Relaxed structures: Rh3Co4

In Rh3Co4, one Co atom in 20 (site 2 of 2) was replaced by Ni or Cu. All runs used one cell of 35 atoms, in which the atoms and the lattice relaxed.

Rh3Co4 (I4/mmm), spin-polarized, relaxed in PBEsol:
{"group": "I4/mmm", "cell": {"a": 2.604, "c": 24.547}, "sites": [["Co", "4e", 0, 0, 0.1376], ["Co", "4e", 0, 0, 0.4266], ["Rh", "2a", 0, 0, 0], ["Rh", "4e", 0, 0, 0.2893]]}

Ni substituting for Co (site 2 of 2) in Rh3Co4 (I4/mmm), 1 in 20, spin-polarized, relaxed in PBEsol:
{"group": "I4", "cell": {"a": 5.823, "c": 24.551}, "sites": [["Co", "2a", 0, 0, 0.3733], ["Co", "2a", 0, 0, 0.6625], ["Co", "2a", 0, 0, 0.9375], ["Co", "8c", 0.0991, 0.3005, 0.8733], ["Co", "8c", 0.0997, 0.2998, 0.4377], ["Co", "8c", 0.1005, 0.3018, 0.1624], ["Co", "8c", 0.1008, 0.2996, 0.7265], ["Ni", "2a", 0, 0, 0.2268], ["Rh", "2a", 0, 0, 0.0896], ["Rh", "2a", 0, 0, 0.5108], ["Rh", "2a", 0, 0, 0.7999], ["Rh", "8c", 0.0998, 0.2999, 0.0106], ["Rh", "8c", 0.0999, 0.3001, 0.5893], ["Rh", "8c", 0.1002, 0.3003, 0.3001]]}

Cu substituting for Co (site 2 of 2) in Rh3Co4 (I4/mmm), 1 in 20, spin-polarized, relaxed in PBEsol:
{"group": "I4", "cell": {"a": 5.829, "c": 24.555}, "sites": [["Co", "2a", 0, 0, 0.3734], ["Co", "2a", 0, 0, 0.6619], ["Co", "2a", 0, 0, 0.9375], ["Co", "8c", 0.0974, 0.2967, 0.7265], ["Co", "8c", 0.0983, 0.3014, 0.8734], ["Co", "8c", 0.0995, 0.2995, 0.4378], ["Co", "8c", 0.1012, 0.3045, 0.1619], ["Cu", "2a", 0, 0, 0.227], ["Rh", "2a", 0, 0, 0.0897], ["Rh", "2a", 0, 0, 0.5107], ["Rh", "2a", 0, 0, 0.8002], ["Rh", "8c", 0.0996, 0.2998, 0.0105], ["Rh", "8c", 0.0999, 0.3003, 0.5892], ["Rh", "8c", 0.1004, 0.3013, 0.3006]]}
